Crystal record: BiMnO3 (Pnma)

The starting structure is Materials Project mp-1105271.

Method
VASP relaxed the atoms and the lattice in PBE+U, with PBE PAW potentials (O, Mn_pv, Bi), a 520 eV cutoff, Gaussian smearing of 0.05 eV, U = 3.9 eV on Mn d and 4×3×4 k-points along the computed cell's own vectors. r2SCAN was run once at that geometry, with no U, from the same starting spins. The spins are collinear and spin–orbit coupling is left out, so no moment has an orbital part. An atom's moment is the part within a sphere round it, so the atoms' moments needn't add up to the cell's. In a test, such moments on V to Ni lay typically 0.2 to 0.4 μB from measured ordered moments. In a test, a search of spin orders like the one below ended with antiparallel spins for three in four known antiferromagnets, and with parallel ones for seven in eight ferromagnets.

Computing times, on virtual CPUs of a shared server
Method | k-points | Work | Runs | Total CPU time
PBE+U (VASP) | 4×3×4 | 1 cell of 20 atoms, relaxed | 5 | 69 min
r2SCAN (VASP) | 4×3×4 | 1 cell of 20 atoms, fixed geometry | 1 | 36 min
A total includes any relaxation, mostly from another method's geometry, and further runs for band edges, spin states, other properties or references, whose cells and meshes can differ.

The PBE+U formation energy is against the pure elements, each relaxed by the same method but with no U on Mn. It includes the fitted corrections of Wang et al. (2021) that the Materials Project uses: −0.687 eV for each O and −1.668 eV for each Mn. In a test on known compounds, such values lay typically 0.05 eV per atom from measured enthalpies, and over 0.18 in one case of ten. It doesn't show whether the crystal is stable against other compounds.

Structure
The crystal is orthorhombic (Pnma). Its 20-atom cell in fractional coordinates:
a, b, c = 5.741, 7.748, 5.624 Å; α, β, γ = 90°, 90°, 90°
O 0.0327 0.75 0.3969
O 0.5327 0.75 0.1031
O 0.9673 0.25 0.6031
O 0.4673 0.25 0.8969
O 0.7101 0.547 0.6715
O 0.2101 0.953 0.8285
O 0.2899 0.047 0.3285
O 0.7899 0.453 0.1715
O 0.2899 0.453 0.3285
O 0.7899 0.047 0.1715
O 0.7101 0.953 0.6715
O 0.2101 0.547 0.8285
Mn 0 0.5 0.5
Mn 0.5 0 0
Mn 0 0 0.5
Mn 0.5 0.5 0
Bi 0.4561 0.75 0.5039
Bi 0.9561 0.75 0.9961
Bi 0.5439 0.25 0.4961
Bi 0.0439 0.25 0.0039

Spin moments in μB, in the same order of atoms:
PBE+U: −0.05 −0.05 −0.05 −0.05 −0.02 −0.02 −0.02 −0.02 −0.02 −0.02 −0.02 −0.02 3.94 3.94 3.94 3.94 0.02 0.02 0.02 0.02
r2SCAN: −0.01 −0.01 −0.01 −0.01 0.03 0.03 0.03 0.03 0.03 0.03 0.03 0.03 3.80 3.80 3.80 3.80 0.02 0.02 0.02 0.02

Results
Property | Method and value
Net spin moment of the 20-atom cell | PBE+U gives 16.00 μB, r2SCAN gives 16.00 μB
Formation energy | PBE+U gives −1.814 eV/atom
Volume | PBE+U gives 12.51 Å³ per atom

In PBE+U the state given has parallel spins, and a gap at the computed k-points. Its spins started with sizes of 5 μB on Mn. The crystal was first relaxed from a start with parallel spins, and two other patterns of signs were then tried at that geometry. The first state is the one given. The nearest other had antiparallel spins that cancel, and lay 29 meV per atom of Mn above it. An order that wasn't tried may lie lower. The relaxation kept the symmetry of the atoms and their starting spins. Any distortions of under 0.02 Å were then averaged out.